Relaxed structures: ScGa3Al3N7

In ScGa3Al3N7, one Al atom in 9 (site 2 of 3) was replaced by Zn, Ge or Cd. All runs used one cell of 42 atoms, in which the atoms and the lattice relaxed.

ScGa3Al3N7 (Cm), relaxed in r2SCAN+rVV10:
{"group": "Cm", "cell": {"a": 10.521, "b": 3.169, "c": 9.533, "beta": 95.49}, "sites": [["Al", "2a", 0.0713, 0.5, 0.2931], ["Al", "2a", 0.1403, 0, 0.5702], ["Al", "2a", 0.212, 0.5, 0.8455], ["Ga", "2a", 0.0046, 0, 0.9977], ["Ga", "2a", 0.3565, 0.5, 0.4359], ["Ga", "2a", 0.4293, 0, 0.716], ["N", "2a", 0.036, 0, 0.3953], ["N", "2a", 0.108, 0.5, 0.6715], ["N", "2a", 0.1778, 0, 0.9435], ["N", "2a", 0.2444, 0.5, 0.2629], ["N", "2a", 0.3166, 0, 0.5421], ["N", "2a", 0.3896, 0.5, 0.8236], ["N", "2a", 0.4786, 0, 0.1126], ["Sc", "2a", 0.285, 0, 0.1403]]}

ScGa3Al3N7 (Cm), relaxed in PBEsol0:
{"group": "Cm", "cell": {"a": 10.471, "b": 3.155, "c": 9.485, "beta": 95.5}, "sites": [["Al", "2a", 0.0711, 0.5, 0.293], ["Al", "2a", 0.1404, 0, 0.5701], ["Al", "2a", 0.2123, 0.5, 0.8455], ["Ga", "2a", 0.0047, 0, 0.9975], ["Ga", "2a", 0.3563, 0.5, 0.4361], ["Ga", "2a", 0.4292, 0, 0.716], ["N", "2a", 0.0354, 0, 0.3953], ["N", "2a", 0.1077, 0.5, 0.6716], ["N", "2a", 0.1781, 0, 0.9442], ["N", "2a", 0.2445, 0.5, 0.2628], ["N", "2a", 0.3169, 0, 0.542], ["N", "2a", 0.3901, 0.5, 0.8234], ["N", "2a", 0.4782, 0, 0.1119], ["Sc", "2a", 0.2851, 0, 0.1406]]}

Zn substituting for Al (site 2 of 3) in ScGa3Al3N7 (Cm), 1 in 9, spin-polarized, relaxed in r2SCAN:
42
Lattice="-5.2771 4.7863 -0.0294 5.2771 4.7863 0.0294 0.9066 0 -9.5056" pbc="T T T"
N 0.581 1.602 -8.452
N 0.581 7.97 -8.452
N 0.558 4.786 -8.44
Sc -1.506 4.786 -8.179
Sc 3.79 3.192 -8.146
Sc 3.79 6.381 -8.146
N -2.037 3.19 -7.012
N 3.22 4.786 -7.003
N -2.037 6.382 -7.012
Al 1.379 1.59 -6.723
Al 1.374 4.786 -6.725
Al 1.379 7.983 -6.723
N -4.416 4.786 -5.878
N 0.927 3.193 -5.749
N 0.927 6.38 -5.749
Ga -1.01 3.166 -5.376
Ga 4.26 4.786 -5.363
Ga -1.01 6.406 -5.376
N -1.391 4.786 -4.361
N 3.758 3.198 -4.338
N 3.758 6.374 -4.338
Al 1.87 3.205 -4.078
Zn -3.455 4.786 -4.114
Al 1.87 6.367 -4.078
N 1.433 1.691 -3.068
N 1.461 4.786 -3.106
N 1.433 7.881 -3.068
Ga -0.486 1.597 -2.711
Ga -0.457 4.786 -2.67
Ga -0.486 7.975 -2.711
N -1.001 3.193 -1.679
N 4.284 4.786 -1.663
N -1.001 6.379 -1.679
Al -2.896 3.185 -1.479
Al -2.896 6.387 -1.479
Al 2.391 4.786 -1.447
N -3.344 4.786 -0.558
N 1.939 3.2 -0.508
N 1.939 6.373 -0.508
Ga -5.224 4.786 -0.057
Ga 0.055 3.193 -0.021
Ga 0.055 6.379 -0.021

Zn substituting for Al (site 2 of 3) in ScGa3Al3N7 (Cm), 1 in 9, spin-polarized, relaxed in PBEsol:
42
Lattice="-5.286 4.7795 -0.0276 5.286 4.7795 0.0276 0.9113 0 -9.492" pbc="T T T"
N 0.577 1.598 -8.437
N 0.555 4.779 -8.431
N 0.577 7.961 -8.437
Sc -1.503 4.779 -8.168
Sc 3.802 3.185 -8.134
Sc 3.802 6.374 -8.134
N -2.032 3.188 -7.008
N 3.232 4.779 -7.003
N -2.032 6.371 -7.008
Al 1.389 1.591 -6.711
Al 1.381 4.779 -6.719
Al 1.389 7.968 -6.711
N -4.426 4.779 -5.853
N 0.932 3.188 -5.746
N 0.932 6.371 -5.746
Ga -1.003 3.18 -5.364
Ga 4.268 4.779 -5.359
Ga -1.003 6.379 -5.364
N 3.767 3.19 -4.335
N -1.417 4.779 -4.35
N 3.767 6.369 -4.335
Al 1.875 3.199 -4.078
Zn -3.421 4.779 -4.113
Al 1.875 6.36 -4.078
N 1.423 1.685 -3.064
N 1.465 4.779 -3.1
N 1.423 7.874 -3.064
Ga -0.486 1.595 -2.708
Ga -0.459 4.779 -2.685
Ga -0.486 7.964 -2.708
N -1.002 3.191 -1.675
N 4.292 4.779 -1.658
N -1.002 6.368 -1.675
Al -2.9 3.185 -1.476
Al -2.9 6.374 -1.476
Al 2.396 4.779 -1.444
N 1.94 3.194 -0.499
N -3.352 4.779 -0.544
N 1.94 6.365 -0.499
Ga -5.235 4.779 -0.051
Ga 0.053 3.189 -0.02
Ga 0.053 6.37 -0.02

Zn substituting for Al (site 2 of 3) in ScGa3Al3N7 (Cm), 1 in 9, spin-polarized, relaxed in r2SCAN+rVV10:
42
Lattice="-5.2695 4.7783 -0.0312 5.2695 4.7783 0.0312 0.9019 0 -9.4836" pbc="T T T"
N 0.578 1.599 -8.432
N 0.554 4.778 -8.422
N 0.578 7.958 -8.432
Sc -1.507 4.778 -8.162
Sc 3.783 3.186 -8.127
Sc 3.783 6.371 -8.127
N -2.036 3.185 -6.995
N 3.212 4.778 -6.987
N -2.036 6.371 -6.995
Al 1.374 1.588 -6.705
Al 1.369 4.778 -6.71
Al 1.374 7.968 -6.705
N -4.413 4.778 -5.863
N 0.922 3.188 -5.736
N 0.922 6.369 -5.736
Ga -1.011 3.164 -5.361
Ga -1.011 6.392 -5.361
Ga 4.251 4.778 -5.349
N 3.751 3.193 -4.326
N -1.397 4.778 -4.347
N 3.751 6.364 -4.326
Al 1.866 3.201 -4.069
Zn -3.444 4.778 -4.108
Al 1.866 6.356 -4.069
N 1.428 1.688 -3.062
N 1.458 4.778 -3.098
N 1.428 7.868 -3.062
Ga -0.486 1.594 -2.705
Ga -0.457 4.778 -2.666
Ga -0.486 7.963 -2.705
N -0.999 3.187 -1.675
N 4.278 4.778 -1.657
N -0.999 6.369 -1.675
Al -2.891 3.181 -1.479
Al -2.891 6.376 -1.479
Al 2.388 4.778 -1.444
N -3.339 4.778 -0.559
N 1.936 3.194 -0.507
N 1.936 6.363 -0.507
Ga -5.217 4.778 -0.059
Ga 0.055 3.188 -0.021
Ga 0.055 6.369 -0.021

Zn substituting for Al (site 2 of 3) in ScGa3Al3N7 (Cm), 1 in 9, spin-polarized, relaxed in PBEsol0:
42
Lattice="-5.2382 4.7551 -0.0199 5.2382 4.7551 0.0199 0.9168 0 -9.4713" pbc="T T T"
N 0.587 1.592 -8.43
N 0.568 4.755 -8.412
N 0.587 7.918 -8.43
Sc 3.776 3.176 -8.126
Sc -1.478 4.755 -8.146
Sc 3.776 6.335 -8.126
N -2.002 3.166 -6.99
N 3.215 4.755 -6.981
N -2.002 6.345 -6.99
Al 1.385 1.579 -6.71
Al 1.378 4.755 -6.702
Al 1.385 7.932 -6.71
N -4.368 4.755 -5.861
N 0.929 3.169 -5.73
N 0.929 6.341 -5.73
Ga -0.987 3.114 -5.373
Ga -0.987 6.396 -5.373
Ga 4.238 4.755 -5.347
N -1.294 4.755 -4.368
N 3.743 3.18 -4.325
N 3.743 6.33 -4.325
Al 1.864 3.176 -4.061
Zn -3.51 4.755 -4.078
Al 1.864 6.334 -4.061
N 1.426 1.671 -3.056
N 1.446 4.755 -3.097
N 1.426 7.839 -3.056
Ga -0.479 1.593 -2.688
Ga -0.479 7.918 -2.688
Ga -0.445 4.755 -2.627
N -0.993 3.173 -1.667
N 4.257 4.755 -1.666
N -0.993 6.337 -1.667
Al -2.878 3.164 -1.464
Al -2.878 6.346 -1.464
Al 2.378 4.755 -1.443
N 1.923 3.181 -0.502
N -3.321 4.755 -0.538
N 1.923 6.329 -0.502
Ga 0.053 3.173 -0.019
Ga -5.188 4.755 -0.05
Ga 0.053 6.338 -0.019

Zn substituting for Al (site 2 of 3) in ScGa3Al3N7 (Cm), 1 in 9, spin-polarized, relaxed in HSE06:
42
Lattice="-5.2765 4.784 -0.017 5.2765 4.784 0.017 0.929 0 -9.5297" pbc="T T T"
N 0.596 1.602 -8.477
N 0.577 4.784 -8.458
N 0.596 7.966 -8.477
Sc 3.81 3.195 -8.178
Sc -1.481 4.784 -8.197
Sc 3.81 6.373 -8.178
N -2.013 3.186 -7.037
N 3.24 4.784 -7.032
N -2.013 6.382 -7.037
Al 1.405 1.588 -6.753
Al 1.405 7.98 -6.753
Al 1.397 4.784 -6.744
N -4.398 4.784 -5.901
N 0.949 3.186 -5.768
N 0.949 6.382 -5.768
Ga -0.982 3.13 -5.413
Ga 4.268 4.784 -5.387
Ga -0.982 6.438 -5.413
N 3.768 3.198 -4.356
N -1.265 4.784 -4.404
N 3.768 6.37 -4.356
Al 1.881 3.196 -4.085
Zn -3.565 4.784 -4.091
Al 1.881 6.372 -4.085
N 1.432 1.69 -3.07
N 1.464 4.784 -3.117
N 1.432 7.878 -3.07
Ga -0.487 1.607 -2.702
Ga -0.487 7.961 -2.702
Ga -0.443 4.784 -2.638
N -1.008 3.195 -1.673
N 4.282 4.784 -1.677
N -1.008 6.373 -1.673
Al -2.903 3.183 -1.47
Al 2.395 4.784 -1.453
Al -2.903 6.385 -1.47
N 1.938 3.201 -0.507
N -3.347 4.784 -0.541
N 1.938 6.367 -0.507
Ga 0.054 3.192 -0.016
Ga -5.226 4.784 -0.046
Ga 0.054 6.376 -0.016

Ge substituting for Al (site 2 of 3) in ScGa3Al3N7 (Cm), 1 in 9, relaxed in r2SCAN:
42
Lattice="-5.2745 4.7701 -0.0143 5.2745 4.7701 0.0143 0.9332 0 -9.5176" pbc="T T T"
N 0.612 1.585 -8.44
N 0.616 4.77 -8.445
N 0.612 7.955 -8.44
Sc 3.808 3.18 -8.191
Sc -1.461 4.77 -8.197
Sc 3.808 6.36 -8.191
N -2.012 3.178 -7.012
N 3.268 4.77 -6.999
N -2.012 6.362 -7.012
Al 1.423 1.612 -6.738
Al 1.417 4.77 -6.731
Al 1.423 7.928 -6.738
N 0.94 3.182 -5.748
N -4.324 4.77 -5.748
N 0.94 6.358 -5.748
Ga -0.987 3.158 -5.396
Ga 4.256 4.77 -5.361
Ga -0.987 6.382 -5.396
N -1.515 4.77 -4.366
N 3.768 3.18 -4.346
N 3.768 6.36 -4.346
Al 1.887 3.195 -4.101
Ge -3.384 4.77 -4.104
Al 1.887 6.345 -4.101
N 1.457 1.575 -3.127
N 1.447 4.77 -3.126
N 1.457 7.965 -3.127
Ga -0.504 1.586 -2.697
Ga -0.467 4.77 -2.686
Ga -0.504 7.954 -2.697
N -0.995 3.179 -1.69
N 4.273 4.77 -1.67
N -0.995 6.361 -1.69
Al 2.375 4.77 -1.455
Al -2.882 3.183 -1.446
Al -2.882 6.357 -1.446
N 1.914 3.177 -0.554
N -3.355 4.77 -0.558
N 1.914 6.363 -0.554
Ga 0.042 3.179 -0.009
Ga -5.23 4.77 -0.026
Ga 0.042 6.362 -0.009

Ge substituting for Al (site 2 of 3) in ScGa3Al3N7 (Cm), 1 in 9, relaxed in PBEsol:
42
Lattice="-5.274 4.7723 -0.0157 5.274 4.7723 0.0157 0.9307 0 -9.509" pbc="T T T"
N 0.598 1.586 -8.435
N 0.602 4.772 -8.439
N 0.598 7.959 -8.435
Sc 3.804 3.182 -8.181
Sc -1.465 4.772 -8.188
Sc 3.804 6.362 -8.181
N -2.009 3.179 -7.018
N 3.27 4.772 -7.003
N -2.009 6.365 -7.018
Al 1.419 1.613 -6.735
Al 1.414 4.772 -6.728
Al 1.419 7.932 -6.735
N 0.938 3.184 -5.745
N -4.326 4.772 -5.747
N 0.938 6.361 -5.745
Ga -0.987 3.16 -5.395
Ga 4.257 4.772 -5.359
Ga -0.987 6.385 -5.395
N -1.511 4.772 -4.366
N 3.771 3.181 -4.344
N 3.771 6.363 -4.344
Al 1.887 3.197 -4.097
Ge -3.383 4.772 -4.101
Al 1.887 6.348 -4.097
N 1.456 1.576 -3.121
N 1.445 4.772 -3.12
N 1.456 7.968 -3.121
Ga -0.502 1.587 -2.695
Ga -0.467 4.772 -2.683
Ga -0.502 7.958 -2.695
N -0.991 3.18 -1.689
N 4.276 4.772 -1.667
N -0.991 6.364 -1.689
Al -2.881 3.184 -1.441
Al 2.375 4.772 -1.448
Al -2.881 6.36 -1.441
N 1.915 3.179 -0.54
N -3.353 4.772 -0.546
N 1.915 6.366 -0.54
Ga 0.039 3.18 -0.007
Ga -5.233 4.772 -0.025
Ga 0.039 6.365 -0.007

Ge substituting for Al (site 2 of 3) in ScGa3Al3N7 (Cm), 1 in 9, relaxed in r2SCAN+rVV10:
42
Lattice="-5.2646 4.7622 -0.0148 5.2646 4.7622 0.0148 0.9305 0 -9.5022" pbc="T T T"
N 0.61 1.582 -8.425
N 0.615 4.762 -8.43
N 0.61 7.942 -8.425
Sc 3.799 3.175 -8.178
Sc -1.46 4.762 -8.184
Sc 3.799 6.35 -8.178
N -2.007 3.173 -7.001
N 3.263 4.762 -6.988
N -2.007 6.351 -7.001
Al 1.42 1.609 -6.727
Al 1.414 4.762 -6.72
Al 1.42 7.915 -6.727
N 0.938 3.177 -5.738
N -4.316 4.762 -5.74
N 0.938 6.348 -5.738
Ga -0.984 3.153 -5.387
Ga 4.25 4.762 -5.352
Ga -0.984 6.371 -5.387
N -1.511 4.762 -4.359
N 3.762 3.174 -4.338
N 3.762 6.35 -4.338
Al 1.883 3.19 -4.094
Ge -3.378 4.762 -4.098
Al 1.883 6.334 -4.094
N 1.454 1.572 -3.122
N 1.443 4.762 -3.122
N 1.454 7.952 -3.122
Ga -0.502 1.584 -2.692
Ga -0.467 4.762 -2.681
Ga -0.502 7.941 -2.692
N -0.993 3.174 -1.687
N 4.265 4.762 -1.666
N -0.993 6.35 -1.687
Al 2.369 4.762 -1.453
Al -2.877 3.178 -1.444
Al -2.877 6.347 -1.444
N 1.908 3.172 -0.554
N -3.35 4.762 -0.559
N 1.908 6.352 -0.554
Ga 0.04 3.173 -0.009
Ga -5.221 4.762 -0.026
Ga 0.04 6.351 -0.009

Ge substituting for Al (site 2 of 3) in ScGa3Al3N7 (Cm), 1 in 9, relaxed in HSE06:
42
Lattice="-5.2729 4.7694 -0.0122 5.2729 4.7694 0.0122 0.9367 0 -9.5194" pbc="T T T"
N 0.609 1.586 -8.438
N 0.613 4.769 -8.443
N 0.609 7.953 -8.438
Sc 3.811 3.181 -8.192
Sc -1.458 4.769 -8.194
Sc 3.811 6.358 -8.192
N -2.004 3.177 -7.023
N 3.274 4.769 -7.012
N -2.004 6.362 -7.023
Al 1.427 1.612 -6.74
Al 1.422 4.769 -6.733
Al 1.427 7.927 -6.74
N 0.943 3.181 -5.749
N -4.318 4.769 -5.745
N 0.943 6.357 -5.749
Ga -0.984 3.158 -5.396
Ga 4.257 4.769 -5.364
Ga -0.984 6.381 -5.396
N 3.769 3.179 -4.35
N -1.514 4.769 -4.369
N 3.769 6.36 -4.35
Al 1.889 3.195 -4.101
Ge -3.379 4.769 -4.103
Al 1.889 6.344 -4.101
N 1.456 1.571 -3.13
N 1.446 4.769 -3.127
N 1.456 7.968 -3.13
Ga -0.505 1.587 -2.696
Ga -0.47 4.769 -2.686
Ga -0.505 7.952 -2.696
N -0.994 3.179 -1.688
N 4.273 4.769 -1.671
N -0.994 6.36 -1.688
Al 2.376 4.769 -1.457
Al -2.881 3.183 -1.447
Al -2.881 6.356 -1.447
N 1.915 3.176 -0.551
N -3.352 4.769 -0.551
N 1.915 6.362 -0.551
Ga 0.043 3.178 -0.009
Ga -5.228 4.769 -0.022
Ga 0.043 6.361 -0.009

Cd substituting for Al (site 2 of 3) in ScGa3Al3N7 (Cm), 1 in 9, spin-polarized, relaxed in r2SCAN:
42
Lattice="-5.2964 4.8087 -0.0194 5.2964 4.8087 0.0194 0.9281 0 -9.5647" pbc="T T T"
N 0.598 1.622 -8.536
N 0.561 4.809 -8.49
N 0.598 7.996 -8.536
Sc 3.828 3.213 -8.189
Sc -1.502 4.809 -8.228
Sc 3.828 6.404 -8.189
N -2.025 3.208 -7.052
N 3.224 4.809 -7.057
N -2.025 6.41 -7.052
Al 1.399 1.604 -6.811
Al 1.387 4.809 -6.777
Al 1.399 8.014 -6.811
N -4.492 4.809 -6.054
N 0.963 3.197 -5.797
N 0.963 6.421 -5.797
Ga -0.97 3.153 -5.43
Ga 4.263 4.809 -5.419
Ga -0.97 6.464 -5.43
N 3.784 3.211 -4.375
N -1.214 4.809 -4.424
N 3.784 6.406 -4.375
Al 1.889 3.237 -4.099
Cd -3.456 4.809 -4.137
Al 1.889 6.381 -4.099
N 1.49 4.809 -3.114
N 1.405 1.813 -3.008
N 1.405 7.804 -3.008
Ga -0.507 1.627 -2.707
Ga -0.429 4.809 -2.656
Ga -0.507 7.99 -2.707
N -1.025 3.224 -1.678
N 4.297 4.809 -1.69
N -1.025 6.394 -1.678
Al -2.919 3.182 -1.444
Al 2.407 4.809 -1.442
Al -2.919 6.436 -1.444
N -3.369 4.809 -0.551
N 1.948 3.232 -0.479
N 1.948 6.385 -0.479
Ga -5.252 4.809 -0.058
Ga 0.05 3.219 -0.022
Ga 0.05 6.398 -0.022

Cd substituting for Al (site 2 of 3) in ScGa3Al3N7 (Cm), 1 in 9, spin-polarized, relaxed in PBEsol:
42
Lattice="-5.3109 4.7922 -0.0147 5.3109 4.7922 0.0147 0.9391 0 -9.5529" pbc="T T T"
N 0.6 1.613 -8.521
N 0.565 4.792 -8.484
N 0.6 7.971 -8.521
Sc 3.85 3.198 -8.177
Sc -1.493 4.792 -8.215
Sc 3.85 6.386 -8.177
N 3.245 4.792 -7.061
N -2.017 3.2 -7.049
N -2.017 6.385 -7.049
Al 1.418 1.602 -6.8
Al 1.401 4.792 -6.773
Al 1.418 7.983 -6.8
N -4.508 4.792 -6.023
N 0.976 3.183 -5.797
N 0.976 6.401 -5.797
Ga -0.959 3.173 -5.413
Ga 4.276 4.792 -5.414
Ga -0.959 6.412 -5.413
N 3.799 3.194 -4.376
N -1.256 4.792 -4.409
N 3.799 6.391 -4.376
Al 1.902 3.224 -4.111
Cd -3.419 4.792 -4.144
Al 1.902 6.361 -4.111
N 1.5 4.792 -3.107
N 1.392 1.805 -3
N 1.392 7.779 -3
Ga -0.514 1.62 -2.706
Ga -0.431 4.792 -2.686
Ga -0.514 7.964 -2.706
N -1.027 3.217 -1.673
N 4.31 4.792 -1.684
N -1.027 6.367 -1.673
Al -2.922 3.178 -1.434
Al 2.416 4.792 -1.44
Al -2.922 6.406 -1.434
N 1.951 3.219 -0.472
N -3.381 4.792 -0.533
N 1.951 6.366 -0.472
Ga 0.049 3.209 -0.022
Ga -5.268 4.792 -0.047
Ga 0.049 6.376 -0.022

Cd substituting for Al (site 2 of 3) in ScGa3Al3N7 (Cm), 1 in 9, spin-polarized, relaxed in r2SCAN+rVV10:
42
Lattice="-5.2871 4.7996 -0.0192 5.2871 4.7996 0.0192 0.9269 0 -9.548" pbc="T T T"
N 0.599 1.618 -8.521
N 0.56 4.8 -8.476
N 0.599 7.981 -8.521
Sc 3.822 3.207 -8.175
Sc -1.5 4.8 -8.215
Sc 3.822 6.392 -8.175
N -2.021 3.202 -7.039
N 3.219 4.8 -7.044
N -2.021 6.397 -7.039
Al 1.397 1.601 -6.799
Al 1.383 4.8 -6.765
Al 1.397 7.998 -6.799
N -4.484 4.8 -6.042
N 0.962 3.19 -5.787
N 0.962 6.409 -5.787
Ga -0.968 3.148 -5.419
Ga 4.255 4.8 -5.408
Ga -0.968 6.451 -5.419
N 3.778 3.205 -4.367
N -1.214 4.8 -4.414
N 3.778 6.394 -4.367
Al 1.886 3.231 -4.093
Cd -3.448 4.8 -4.13
Al 1.886 6.368 -4.093
N 1.487 4.8 -3.11
N 1.402 1.81 -3.003
N 1.402 7.789 -3.003
Ga -0.506 1.624 -2.702
Ga -0.428 4.8 -2.652
Ga -0.506 7.976 -2.702
N -1.023 3.217 -1.675
N 4.29 4.8 -1.687
N -1.023 6.382 -1.675
Al -2.914 3.176 -1.441
Al 2.403 4.8 -1.44
Al -2.914 6.423 -1.441
N -3.363 4.8 -0.55
N 1.945 3.226 -0.479
N 1.945 6.373 -0.479
Ga -5.244 4.8 -0.057
Ga 0.05 3.213 -0.022
Ga 0.05 6.386 -0.022

Cd substituting for Al (site 2 of 3) in ScGa3Al3N7 (Cm), 1 in 9, spin-polarized, relaxed in PBEsol0:
42
Lattice="-5.2593 4.7768 -0.0148 5.2593 4.7768 0.0148 0.9298 0 -9.5115" pbc="T T T"
N 0.598 1.61 -8.493
N 0.598 7.944 -8.493
N 0.562 4.777 -8.448
Sc -1.483 4.777 -8.179
Sc 3.808 3.194 -8.148
Sc 3.808 6.36 -8.148
N -1.999 3.184 -7.015
N 3.213 4.777 -7.02
N -1.999 6.37 -7.015
Al 1.398 1.594 -6.776
Al 1.398 7.959 -6.776
Al 1.382 4.777 -6.741
N -4.451 4.777 -6.013
N 0.956 3.175 -5.765
N 0.956 6.378 -5.765
Ga -0.957 3.117 -5.406
Ga 4.236 4.777 -5.389
Ga -0.957 6.437 -5.406
N 3.765 3.192 -4.351
N -1.18 4.777 -4.407
N 3.765 6.362 -4.351
Al 1.879 3.211 -4.075
Cd -3.453 4.777 -4.106
Al 1.879 6.342 -4.075
N 1.471 4.777 -3.099
N 1.398 1.789 -2.995
N 1.398 7.764 -2.995
Ga -0.501 1.618 -2.686
Ga -0.501 7.935 -2.686
Ga -0.424 4.777 -2.625
N -1.015 3.202 -1.667
N 4.272 4.777 -1.684
N -1.015 6.352 -1.667
Al -2.899 3.162 -1.433
Al 2.393 4.777 -1.437
Al -2.899 6.392 -1.433
N 1.934 3.211 -0.474
N -3.345 4.777 -0.534
N 1.934 6.342 -0.474
Ga -5.216 4.777 -0.054
Ga 0.049 3.198 -0.022
Ga 0.049 6.356 -0.022

Cd substituting for Al (site 2 of 3) in ScGa3Al3N7 (Cm), 1 in 9, spin-polarized, relaxed in HSE06:
42
Lattice="-5.2926 4.8062 -0.014 5.2926 4.8062 0.014 0.9372 0 -9.5703" pbc="T T T"
N 0.602 1.621 -8.54
N 0.567 4.806 -8.494
N 0.602 7.992 -8.54
Sc 3.832 3.213 -8.2
Sc -1.49 4.806 -8.23
Sc 3.832 6.399 -8.2
N -2.013 3.203 -7.062
N 3.232 4.806 -7.068
N -2.013 6.409 -7.062
Al 1.41 1.603 -6.819
Al 1.396 4.806 -6.781
Al 1.41 8.009 -6.819
N -4.476 4.806 -6.053
N 0.969 3.194 -5.8
N 0.969 6.419 -5.8
Ga -0.96 3.134 -5.444
Ga 4.263 4.806 -5.427
Ga -0.96 6.479 -5.444
N 3.786 3.211 -4.381
N -1.178 4.806 -4.438
N 3.786 6.402 -4.381
Al 1.892 3.232 -4.099
Cd -3.481 4.806 -4.127
Al 1.892 6.381 -4.099
N 1.485 4.806 -3.118
N 1.407 1.806 -3.011
N 1.407 7.806 -3.011
Ga -0.505 1.63 -2.702
Ga -0.505 7.982 -2.702
Ga -0.426 4.806 -2.64
N -1.027 3.223 -1.675
N 4.295 4.806 -1.694
N -1.027 6.39 -1.675
Al -2.919 3.18 -1.441
Al 2.407 4.806 -1.446
Al -2.919 6.432 -1.441
N 1.947 3.232 -0.479
N -3.366 4.806 -0.539
N 1.947 6.381 -0.479
Ga -5.248 4.806 -0.052
Ga 0.05 3.217 -0.02
Ga 0.05 6.395 -0.02
